Relaxed structures: PdAuAgIn

In PdAuAgIn, one Pd atom in 8 was replaced by Ni or Pt. All runs used one cell of 32 atoms, in which the atoms and the lattice relaxed.

Ni substituting for Pd in PdAuAgIn (I-4m2), 1 in 8, relaxed in r2SCAN:
{"group": "I-4m2", "cell": {"a": 8.417, "c": 15.593}, "sites": [["Ag", "8i", 0, 0.2448, 0.8758], ["Ag", "8i", 0, 0.2513, 0.376], ["Au", "2c", 0, 0.5, 0.25], ["Au", "2d", 0, 0.5, 0.75], ["Au", "4e", 0, 0, 0.2522], ["Au", "8g", 0.2459, 0.2459, 0], ["In", "8i", 0, 0.2475, 0.1247], ["In", "8i", 0, 0.251, 0.6241], ["Ni", "2a", 0, 0, 0], ["Pd", "2b", 0, 0, 0.5], ["Pd", "4f", 0, 0.5, 0.5011], ["Pd", "8h", 0.2496, 0.2504, 0.75]]}

Ni substituting for Pd in PdAuAgIn (I-4m2), 1 in 8, relaxed in PBEsol:
{"group": "I-4m2", "cell": {"a": 8.287, "c": 15.663}, "sites": [["Ag", "8i", 0, 0.2452, 0.8759], ["Ag", "8i", 0, 0.251, 0.3759], ["Au", "2c", 0, 0.5, 0.25], ["Au", "2d", 0, 0.5, 0.75], ["Au", "4e", 0, 0, 0.2518], ["Au", "8g", 0.2462, 0.2462, 0], ["In", "8i", 0, 0.2479, 0.1247], ["In", "8i", 0, 0.2509, 0.6242], ["Ni", "2a", 0, 0, 0], ["Pd", "2b", 0, 0, 0.5], ["Pd", "4f", 0, 0.5, 0.5008], ["Pd", "8h", 0.2496, 0.2504, 0.75]]}

Ni substituting for Pd in PdAuAgIn (I-4m2), 1 in 8, relaxed in HSE06:
{"group": "I-4m2", "cell": {"a": 8.492, "c": 15.43}, "sites": [["Ag", "8i", 0, 0.2451, 0.8758], ["Ag", "8i", 0, 0.2512, 0.3759], ["Au", "2c", 0, 0.5, 0.25], ["Au", "2d", 0, 0.5, 0.75], ["Au", "4e", 0, 0, 0.2519], ["Au", "8g", 0.2466, 0.2466, 0], ["In", "8i", 0, 0.2473, 0.1245], ["In", "8i", 0, 0.2509, 0.6241], ["Ni", "2a", 0, 0, 0], ["Pd", "2b", 0, 0, 0.5], ["Pd", "4f", 0, 0.5, 0.501], ["Pd", "8h", 0.2496, 0.2504, 0.75]]}

Pt substituting for Pd in PdAuAgIn (I-4m2), 1 in 8, relaxed in r2SCAN:
{"group": "I-4m2", "cell": {"a": 8.448, "c": 15.599}, "sites": [["Ag", "8i", 0, 0.251, 0.8745], ["Ag", "8i", 0, 0.2511, 0.3752], ["Au", "2c", 0, 0.5, 0.25], ["Au", "2d", 0, 0.5, 0.75], ["Au", "4e", 0, 0, 0.2512], ["Au", "8g", 0.2495, 0.2495, 0.5], ["In", "8i", 0, 0.2485, 0.1247], ["In", "8i", 0, 0.2501, 0.6251], ["Pd", "2b", 0, 0, 0.5], ["Pd", "4f", 0, 0.5, 0], ["Pd", "8h", 0.2492, 0.2508, 0.25], ["Pt", "2a", 0, 0, 0]]}

Pt substituting for Pd in PdAuAgIn (I-4m2), 1 in 8, relaxed in PBEsol:
{"group": "I-4m2", "cell": {"a": 8.303, "c": 15.723}, "sites": [["Ag", "8i", 0, 0.2508, 0.3752], ["Ag", "8i", 0, 0.2509, 0.8746], ["Au", "2c", 0, 0.5, 0.25], ["Au", "2d", 0, 0.5, 0.75], ["Au", "4e", 0, 0, 0.2508], ["Au", "8g", 0.2498, 0.2498, 0.5], ["In", "8i", 0, 0.2492, 0.125], ["In", "8i", 0, 0.2499, 0.6251], ["Pd", "2b", 0, 0, 0.5], ["Pd", "4f", 0, 0.5, 0.0001], ["Pd", "8h", 0.2496, 0.2504, 0.25], ["Pt", "2a", 0, 0, 0]]}

Pt substituting for Pd in PdAuAgIn (I-4m2), 1 in 8, relaxed in HSE06:
{"group": "I-4m2", "cell": {"a": 8.518, "c": 15.445}, "sites": [["Ag", "8i", 0, 0.2507, 0.8745], ["Ag", "8i", 0, 0.2512, 0.3753], ["Au", "2c", 0, 0.5, 0.25], ["Au", "2d", 0, 0.5, 0.75], ["Au", "4e", 0, 0, 0.2514], ["Au", "8g", 0.2499, 0.2499, 0], ["In", "8i", 0, 0.2484, 0.1247], ["In", "8i", 0, 0.2502, 0.625], ["Pd", "2b", 0, 0, 0.5], ["Pd", "4f", 0, 0.5, 0.5001], ["Pd", "8h", 0.2493, 0.2507, 0.25], ["Pt", "2a", 0, 0, 0]]}
